Crystal record: Cu4IBr3 (P-43m)

This crystal was built from CuI (F-43m) by replacing 75% of the I by Br in an ordered pattern.

We optimised the atoms and lattice with plane-wave PBEsol in Quantum ESPRESSO, keeping the symmetry. We then ran the hybrid PBE0 (VASP) and PBEsol+U (VASP; U = 5.2 eV on Cu d) on the result.

Computing times, on virtual CPUs of a shared server
Method | k-points | One run
PBEsol (Quantum ESPRESSO) | 4×4×4 | 4.2 min on 1 CPU
PBEsol+U (VASP) | 4×4×4 | not given
PBE0 (VASP) | 2×2×2 | not given
One run is the wall time to compute the 8-atom cell from scratch, at fixed geometry with those k-points, plus any analysis of its bands, orbitals and charges, which differs between methods.

Spin-orbit coupling is left out of the properties listed below, though the crystal holds I. The formation energy's elemental references include the Br2 molecule and the I2 molecule.

Band gap (eV): PBEsol gives 0.55, PBE0 gives 3.02, PBEsol+U gives 1.47
Formation energy (eV/atom): PBEsol gives −0.305
Volume per atom (Å³): PBEsol gives 22.92
Harmonic-mean electron mass (m_e): PBEsol+U gives 0.188
Harmonic-mean hole mass (m_e): PBEsol+U gives 0.50

In PBEsol the gap is direct in this ordered cell; the valence edge is mainly Cu d and Br p; the conduction edge is mainly Cu s. The tight-binding model GFN1-xTB disagrees on the harmonic-mean hole mass, giving 1.65 m_e.

At 0 K, PBEsol finds no imaginary vibration at the zone centre. Its PBEsol energy of mixing from CuI and CuBr in the F-43m structure is +5 meV/atom.

The crystal is cubic (P-43m). Its primitive cell in extended XYZ format, in Å:
8
Lattice="0 -5.6814 0 -5.6814 0 0 0 0 -5.6814" pbc="T T T"
Cu -1.461 -1.38 -1.38
Cu -4.221 -1.38 -4.302
Cu -1.461 -4.302 -4.302
Cu -4.221 -4.302 -1.38
Br 0 0 0
Br -2.841 0 -2.841
Br -2.841 -2.841 0
I 0 -2.841 -2.841

Cu has 3 Br at 2.44 and 1 I at 2.53 Å.